LiCrOF3 (P21)

The starting structure is that of LiVOF3 (P21), with V replaced by Cr.

VASP relaxed the atoms and the lattice in PBE+U, with PBE PAW potentials (Li_sv, O, F, Cr_pv), a 520 eV cutoff, Gaussian smearing of 0.05 eV, U = 3.7 eV on Cr d and 5×5×4 k-points along the computed cell's own vectors. r2SCAN was run once at that geometry, with no U, from the same starting spins. Its potential for Cr has the 3p shell in the core. The spins are collinear and spin–orbit coupling is left out, so no moment has an orbital part. An atom's moment is the part within a sphere round it, so the atoms' moments needn't add up to the cell's. In a test, such moments on V to Ni lay typically 0.2 to 0.4 μB from measured ordered moments. In a test, a search of spin orders like the one below ended with antiparallel spins for three in four known antiferromagnets, and with parallel ones for seven in eight ferromagnets.

Computing times, on virtual CPUs of a shared server
Method | k-points | Work | Runs | Total CPU time
PBE+U (VASP) | 5×5×4 | 1 cell of 12 atoms, relaxed | 7 | 2.6 h
r2SCAN (VASP) | 5×5×4 | 1 cell of 12 atoms, fixed geometry | 1 | 31 min
A total includes any relaxation, mostly from another method's geometry, and further runs for band edges, spin states, other properties or references, whose cells and meshes can differ.

The PBE+U formation energy is against the pure elements, each relaxed by the same method but with no U on Cr. It includes the fitted corrections of Wang et al. (2021) that the Materials Project uses: −0.687 eV for each O, −0.462 eV for each F and −1.999 eV for each Cr. In a test on known compounds, such values lay typically 0.05 eV per atom from measured enthalpies, and over 0.18 in one case of ten. It doesn't show whether the crystal is stable against other compounds.

Net spin moment of the 12-atom cell: PBE+U gives 4.00 μB, r2SCAN gives 4.00 μB
Formation energy: PBE+U gives −2.700 eV/atom
Volume: PBE+U gives 11.85 Å³ per atom

In PBE+U the state given has parallel spins, and a gap at the computed k-points. Its spins started with sizes of 4 μB on Cr. The crystal was first relaxed from a start with parallel spins, and two other patterns of signs were then tried at that geometry. The first state is the one given. The nearest other had antiparallel spins that cancel, and lay within 1 meV per atom of Cr of it, above or below. So small a difference leaves the true order open. The relaxation kept the symmetry of the atoms and their starting spins. Any distortions of under 0.02 Å were then averaged out.

The crystal is monoclinic, P21 (No. 4), with a = 5.173 Å, b = 5.065 Å, c = 5.996 Å, β = 115.2°. These and the sites are of the conventional cell, and the computed one has 12 atoms.

Element | Site | Position | Spin moment in PBE+U (μB) | Spin moment in r2SCAN (μB)
Li | 2a | 0.2696, 0.2828, 0.5247 | 0.00 | 0.00
O | 2a | 0.4884, 0.8249, 0.0801 | −0.28 | −0.31
F | 2a | 0.0710, 0.5876, 0.6532 | 0.01 | 0.02
F | 2a | 0.0338, 0.2022, 0.9567 | −0.02 | 0.00
F | 2a | 0.4461, 0.4534, 0.3454 | 0.00 | 0.02
Cr | 2a | 0.7244, 0.0178, 0.0014 | 2.29 | 2.26